Relaxed structures: HfPd2

In HfPd2, a fraction x of the Hf atoms was replaced by Zr. Every composition used one cell of 12 atoms with 4 of these sites, and the atoms and the lattice relaxed.

HfPd2 (Fmmm), relaxed in r2SCAN (our DFT code):
{"group": "Fmmm", "cell": {"a": 4.816, "b": 4.82, "c": 8.703}, "sites": [["Hf", "4a", 0, 0, 0], ["Pd", "8i", 0, 0, 0.3386]]}

HfPd2 (Fmmm), relaxed in PBEsol (our DFT code):
{"group": "Fmmm", "cell": {"a": 4.789, "b": 4.793, "c": 8.623}, "sites": [["Hf", "4a", 0, 0, 0], ["Pd", "8i", 0, 0, 0.338]]}

HfPd2 (Fmmm), relaxed in LDA (VASP):
{"group": "Fmmm", "cell": {"a": 4.746, "b": 4.752, "c": 8.532}, "sites": [["Hf", "4a", 0, 0, 0], ["Pd", "8i", 0, 0, 0.338]]}

HfPd2 (Fmmm), relaxed in TM (VASP):
{"group": "Fmmm", "cell": {"a": 4.781, "b": 4.785, "c": 8.674}, "sites": [["Hf", "4a", 0, 0, 0], ["Pd", "8i", 0, 0, 0.3379]]}

HfPd2 (Fmmm), relaxed in r2SCAN+SOC (our DFT code):
{"group": "Fmmm", "cell": {"a": 4.812, "b": 4.817, "c": 8.702}, "sites": [["Hf", "4a", 0, 0, 0], ["Pd", "8i", 0, 0, 0.3387]]}

HfPd2 (Fmmm), relaxed in HISS (our DFT code):
{"group": "Fmmm", "cell": {"a": 4.81, "b": 4.813, "c": 8.736}, "sites": [["Hf", "4a", 0, 0, 0], ["Pd", "8i", 0, 0, 0.3394]]}

HfPd2 (Fmmm), relaxed in HSE06 (our DFT code):
{"group": "Fmmm", "cell": {"a": 4.821, "b": 4.826, "c": 8.719}, "sites": [["Hf", "4a", 0, 0, 0], ["Pd", "8i", 0, 0, 0.3391]]}

HfPd2 (Fmmm), relaxed in WC (SIESTA):
{"group": "Fmmm", "cell": {"a": 4.786, "b": 4.791, "c": 8.622}, "sites": [["Hf", "4a", 0, 0, 0], ["Pd", "8i", 0, 0, 0.338]]}

Hf3ZrPd8 (Immm), relaxed in PBEsol (our DFT code):
{"group": "Immm", "cell": {"a": 4.803, "b": 8.621, "c": 9.596}, "sites": [["Hf", "2c", 0, 0, 0.5], ["Hf", "4j", 0, 0.5, 0.2494], ["Pd", "4g", 0, 0.3383, 0], ["Pd", "4h", 0, 0.3378, 0.5], ["Pd", "8l", 0, 0.1624, 0.251], ["Zr", "2a", 0, 0, 0]]}

HfZrPd4 (Cmmm), relaxed in r2SCAN (our DFT code):
{"group": "Cmmm", "cell": {"a": 4.846, "b": 8.695, "c": 4.841}, "sites": [["Hf", "2c", 0, 0.5, 0.5], ["Pd", "4i", 0, 0.3387, 0], ["Pd", "4j", 0, 0.1625, 0.5], ["Zr", "2a", 0, 0, 0]]}

HfZrPd4 (Cmmm), relaxed in PBEsol (our DFT code):
{"group": "Cmmm", "cell": {"a": 4.814, "b": 8.618, "c": 4.807}, "sites": [["Hf", "2c", 0, 0.5, 0.5], ["Pd", "4i", 0, 0.3381, 0], ["Pd", "4j", 0, 0.1629, 0.5], ["Zr", "2a", 0, 0, 0]]}

HfZrPd4 (Cmmm), relaxed in LDA (VASP):
{"group": "Cmmm", "cell": {"a": 4.777, "b": 8.533, "c": 4.77}, "sites": [["Hf", "2c", 0, 0.5, 0.5], ["Pd", "4i", 0, 0.338, 0], ["Pd", "4j", 0, 0.1632, 0.5], ["Zr", "2a", 0, 0, 0]]}

HfZrPd4 (Cmmm), relaxed in TM (VASP):
{"group": "Cmmm", "cell": {"a": 4.815, "b": 8.674, "c": 4.808}, "sites": [["Hf", "2c", 0, 0.5, 0.5], ["Pd", "4i", 0, 0.3379, 0], ["Pd", "4j", 0, 0.1634, 0.5], ["Zr", "2a", 0, 0, 0]]}

HfZrPd4 (Cmmm), relaxed in r2SCAN+SOC (our DFT code):
{"group": "Cmmm", "cell": {"a": 4.844, "b": 8.694, "c": 4.839}, "sites": [["Hf", "2c", 0, 0.5, 0.5], ["Pd", "4i", 0, 0.3387, 0], ["Pd", "4j", 0, 0.1625, 0.5], ["Zr", "2a", 0, 0, 0]]}

HfZrPd4 (Cmmm), relaxed in HISS (our DFT code):
{"group": "Cmmm", "cell": {"a": 4.834, "b": 8.72, "c": 4.83}, "sites": [["Hf", "2c", 0, 0.5, 0.5], ["Pd", "4i", 0, 0.3393, 0], ["Pd", "4j", 0, 0.1615, 0.5], ["Zr", "2a", 0, 0, 0]]}

HfZrPd4 (Cmmm), relaxed in HSE06 (our DFT code):
{"group": "Cmmm", "cell": {"a": 4.843, "b": 8.708, "c": 4.839}, "sites": [["Hf", "2c", 0, 0.5, 0.5], ["Pd", "4i", 0, 0.3392, 0], ["Pd", "4j", 0, 0.1617, 0.5], ["Zr", "2a", 0, 0, 0]]}

HfZrPd4 (Cmmm), relaxed in WC (SIESTA):
{"group": "Cmmm", "cell": {"a": 4.815, "b": 8.618, "c": 4.81}, "sites": [["Hf", "2c", 0, 0.5, 0.5], ["Pd", "4i", 0, 0.338, 0], ["Pd", "4j", 0, 0.1631, 0.5], ["Zr", "2a", 0, 0, 0]]}

HfZr3Pd8 (Immm), relaxed in PBEsol (our DFT code):
{"group": "Immm", "cell": {"a": 4.822, "b": 8.617, "c": 9.634}, "sites": [["Hf", "2d", 0, 0.5, 0], ["Pd", "4g", 0, 0.1631, 0], ["Pd", "4h", 0, 0.1625, 0.5], ["Pd", "8l", 0, 0.3376, 0.2491], ["Zr", "2b", 0, 0.5, 0.5], ["Zr", "4i", 0, 0, 0.2506]]}

ZrPd2 (Fmmm), relaxed in r2SCAN (our DFT code):
{"group": "Fmmm", "cell": {"a": 4.868, "b": 4.87, "c": 8.69}, "sites": [["Pd", "8i", 0, 0, 0.3376], ["Zr", "4a", 0, 0, 0]]}

ZrPd2 (Fmmm), relaxed in PBEsol (our DFT code):
{"group": "Fmmm", "cell": {"a": 4.827, "b": 4.832, "c": 8.615}, "sites": [["Pd", "8i", 0, 0, 0.3372], ["Zr", "4a", 0, 0, 0]]}

ZrPd2 (started in Fmmm), relaxed in HISS (our DFT code):
{"group": "I4/mmm", "cell": {"a": 3.43, "c": 8.71}, "sites": [["Pd", "4e", 0, 0, 0.3385], ["Zr", "2a", 0, 0, 0]]}
